Cubic Gd6Cd22Al from first principles

The starting structure is that of Mg22La6Al (Fm-3m), with La replaced by Gd, and Mg replaced by Cd.

VASP relaxed the atoms and the lattice in PBE+U, with PBE PAW potentials (Al, Cd, Gd), a 520 eV cutoff, Gaussian smearing of 0.1 eV, U = 6 eV on Gd f and 3×3×3 k-points along the computed cell's own vectors. The spins are collinear and spin–orbit coupling is left out, so no moment has an orbital part. An atom's moment is the part within a sphere round it, so the atoms' moments needn't add up to the cell's. In a test, a search of spin orders like the one below ended with antiparallel spins for three in four known antiferromagnets, and with parallel ones for seven in eight ferromagnets.

Computing times, on virtual CPUs of a shared Intel Xeon server
Method | k-points | Work | Runs | Total CPU time
PBE+U (VASP) | 3×3×3 | 1 cell of 29 atoms, relaxed | 5 | 8.9 h
A total includes any relaxation, mostly from another method's geometry, and further runs for band edges, spin states, other properties or references, whose cells and meshes can differ.

The PBE+U formation energy is against the pure elements, each relaxed by the same method, and has no fitted corrections. In a test on known compounds, such values lay typically 0.05 eV per atom from measured enthalpies, and over 0.18 in one case of ten. It doesn't show whether the crystal is stable against other compounds.

The crystal is cubic, Fm-3m (No. 225), with a = 14.053 Å. These and the sites are of the conventional cell, and the computed one has 29 atoms.

Element | Site | Position | Spin moment in PBE+U (μB)
Al | 4b | 0, 0, 1/2 | 0.00
Cd | 32f | 0.1185, 0.1185, 0.3815 | 0.00
Cd | 32f | 0.1642, 0.1642, 0.1642 | 0.00
Cd | 24d | 0, 1/4, 1/4 | 0.00
Gd | 24e | 0, 0, 0.1988 | 7.00

Property | Method and value
Net spin moment of the 29-atom cell | PBE+U gives 44.89 μB
Formation energy | PBE+U gives −0.197 eV/atom
Volume | PBE+U gives 23.92 Å³ per atom

In PBE+U the state given has parallel spins, and no gap or one of under 0.1 eV. Its spins started with sizes of 7 μB on Gd. The crystal was first relaxed from a start with parallel spins, and two other patterns of signs were then tried at that geometry. The first state is the one given. The nearest other had antiparallel spins that don't cancel, with a net moment of 30.09 μB for this cell, and lay 3 meV per atom of Gd above it. So small a difference leaves the true order open. The relaxation kept the symmetry of the atoms and their starting spins. Any distortions of under 0.02 Å were then averaged out.